Computed properties of IrRh3P4S4 (R3)

IrRh3P4S4 was built from IrSbS (P213) by replacing Sb by P, then replacing 75% of the Ir by Rh in an ordered pattern.

Method
Structure relaxed by HSE06 in our DFT code. Also run on that structure: SCAN (GPAW). Relaxed separately: r2SCAN (our DFT code) and the machine-learned potential MACE-MPA-0.

Computing times, on virtual CPUs of a shared AMD EPYC server
Method | k-points | One run
HSE06 (our DFT code) | 4×4×4 | 67 s on 2 CPUs
r2SCAN (our DFT code) | 4×4×4 | 24 s on 1 CPU
SCAN (GPAW) | 4×4×4 | not given
RS-DDH (our DFT code) | 3×3×3 | 42 s on 1 CPU
MACE-MPA-0 | n/a | under 1 s on 1 CPU
PBEsol+DMFT (w2dynamics) | 6×6×6 | not given
One run is the wall time to compute the 12-atom cell from scratch, at fixed geometry with those k-points, plus any analysis of its bands, orbitals and charges, which differs between methods. One run of RS-DDH (our DFT code) leaves out the run for its permittivity. DMFT's k-points and times are for primitive cells, which can have fewer atoms, and one run covers its bands and all the iterations of its loop.

Spin-orbit coupling is left out of the properties listed below, though the crystal holds Ir. The formation energy's elemental references include orthorhombic P and the S8 molecule.

Structure
Trigonal, R3 (No. 146, hexagonal axes), with a = 7.963 Å, c = 9.752 Å
S 9b (0.2592, 0.2391, 0.130), 3a (0, 0, 0.610)
P 9b (0.4068, 0.0927, 0.203), 3a (0, 0, 0.390)
Rh 9b (0.0037, 0.4971, 0.002)
Ir 3a (0, 0, 0.994)

Properties
Property | Method and value
Band gap (eV) | HSE06 gives 2.39, r2SCAN gives 1.77, SCAN gives 1.92
Formation energy (eV/atom) | HSE06 gives −0.963, r2SCAN gives −0.871, MACE-MPA-0 gives −0.730
Volume per atom (Å³) | HSE06 gives 14.88, r2SCAN gives 15.16, MACE-MPA-0 gives 15.73
Bulk modulus (GPa) | MACE-MPA-0 gives 161
Harmonic-mean hole mass (m_e) | r2SCAN gives 0.48
Shear modulus (GPa) | MACE-MPA-0 gives 95
Debye temperature from elasticity (K) | MACE-MPA-0 gives 500

In HSE06 the gap is indirect. PBEsol in our DFT code disagrees on the shear modulus, giving 119 GPa. Dynamical mean-field theory (PBEsol+DMFT in w2dynamics; U = 4.5 eV and J = 0.67 eV on Rh d; a static U of 2 eV on P p and 3 eV on S p) describes the paramagnet at 600 K. Such results depend on U and J, and a gap is typically 0.6 eV off. The paramagnet is an insulator, whose states are 19% Rh d just below the gap and 39% just above. It has a gap of about 1.7 eV and no large unscreened d moment.

Stability
At 0 K, HSE06 finds no imaginary vibration at the zone centre.